Trigonal SrCaPt3Zn from first principles

SrCaPt3Zn was derived from Ca2Pt3Zn (R-3m) by replacing 50% of the Ca by Sr in an ordered pattern.

The geometry is from r2SCAN (500 eV cutoff) under symmetry constraints. Values from the hybrid HSE06, PBEsol and the machine-learned potential MACE-MPA-0 follow a separate relaxation.

Computing times, on virtual CPUs of a shared AMD EPYC server
Method | k-points | One run
r2SCAN | 8×8×8 | 80 s on 1 CPU
PBEsol | 8×8×8 | 44 s on 1 CPU
r2SCAN+SOC | 8×8×8 | 2.1 min on 1 CPU
HSE06 | 7×7×7 | 58 s on 6 CPUs
MACE-MPA-0 | n/a | under 1 s on 1 CPU
One run is the wall time to compute the 6-atom cell from scratch, at fixed geometry with those k-points, plus any analysis of its bands, orbitals and charges, which differs between methods.

HSE06 tends to make a metal's bands too wide and its moments too large, so a GGA is often nearer to measurement. The density of states is a broadened average over interpolated bands, and can be 20% or more from the value at the Fermi level itself.

data_SrCaPt3Zn
_symmetry_space_group_name_H-M 'R3m'
_symmetry_Int_Tables_number 160
_cell_length_a 5.624
_cell_length_b 5.624
_cell_length_c 12.556
_cell_angle_alpha 90
_cell_angle_beta 90
_cell_angle_gamma 120
loop_
_atom_site_label
_atom_site_fract_x
_atom_site_fract_y
_atom_site_fract_z
Ca1 0 0 0.3732
Sr1 0 0 0.6239
Zn1 0 0 0.0007
Pt1 0.3324 0.1662 0.1674

At 0 K, r2SCAN finds no imaginary vibration at the zone centre.

Formation energy (eV/atom): r2SCAN gives −0.916, HSE06 gives −0.921, PBEsol gives −0.827, MACE-MPA-0 gives −0.844
Volume per atom (Å³): r2SCAN gives 19.11, HSE06 gives 19.27, PBEsol gives 18.67, MACE-MPA-0 gives 19.72
Bulk modulus (GPa): HSE06 gives 108, PBEsol gives 119, MACE-MPA-0 gives 93
Density of states at E_F (states/eV per atom): r2SCAN gives 0.28, HSE06 gives 0.24, PBEsol gives 0.29
Shear modulus (GPa): HSE06 gives 47, PBEsol gives 50, MACE-MPA-0 gives 38
Debye temperature from elasticity (K): HSE06 gives 255, PBEsol gives 260, MACE-MPA-0 gives 230
Highest phonon at Γ (cm⁻¹): r2SCAN gives 218, HSE06 gives 216, PBEsol gives 228, MACE-MPA-0 gives 201

It has no band gap in r2SCAN. It has none in HSE06 either.